Mg2SnSiN4 (I-42m)

The starting structure is a calculated one from the Alexandria database (agm004852457).

Structure relaxed by r2SCAN in the program VASP. Also run on that structure: the hybrid HSE06 (VASP).

Computing times, on virtual CPUs of a shared Intel Xeon server
Method | k-points | One run
r2SCAN (VASP) | 8×8×8 | not given
GLLB-SC (GPAW) | 8×8×8 | 3.8 min on 2 CPUs
r2SCAN-L (VASP) | 8×8×8 | not given
PBE0 (VASP) | 5×5×5 | not given
HSE06 (VASP) | 5×5×5 | not given
One run is the wall time to compute the 8-atom cell from scratch, at fixed geometry with those k-points, plus any analysis of its bands, orbitals and charges, which differs between methods.

For the thermal conductivity, force constants were fitted to randomly displaced supercells, with k-meshes of their own, for the phonons' Boltzmann equation with three-phonon, four-phonon and isotope scattering. The crystal is perfect, ordered and at its 0 K volume, and conduction and scattering by electrons are left out. With r2SCAN or PBEsol, half of about 90 measured crystals came within a fifth and nine in ten within a factor of 2, not counting the softest and most anharmonic, for which no value is given. Where no program gave Born charges under r2SCAN, PBEsol's were used, which in eleven tests changed a value by up to 4%. A random alloy can conduct several times less than an ordered one, and tens of times less if its masses differ widely. A learned potential lacks long-range dipole forces, and is typically 10 to 25% from DFT.

data_Mg2SnSiN4
_symmetry_space_group_name_H-M 'I-42m'
_symmetry_Int_Tables_number 121
_cell_length_a 4.512
_cell_length_b 4.512
_cell_length_c 9.473
_cell_angle_alpha 90
_cell_angle_beta 90
_cell_angle_gamma 90
loop_
_atom_site_label
_atom_site_fract_x
_atom_site_fract_y
_atom_site_fract_z
N1 0.2806 0.2806 0.1136
Mg1 0 0.5 0.25
Si1 0 0 0.5
Sn1 0 0 0

At 0 K, r2SCAN finds no imaginary vibration at the zone centre.

Method | Band gap (eV) | Formation energy (eV/atom) | Volume per atom (Å³) | Mean lattice thermal conductivity at 300 K (W/(m K))
r2SCAN | 1.84 | −0.909 | 12.05 | 50.6
HSE06 | 2.69 | n/a | n/a | n/a

In r2SCAN the gap is indirect; the valence edge is mainly N p. PBE0 typically makes a semiconductor's gap 0.5 eV too wide. The hybrid PBE0 in the program VASP disagrees on the band gap, giving 3.39 eV.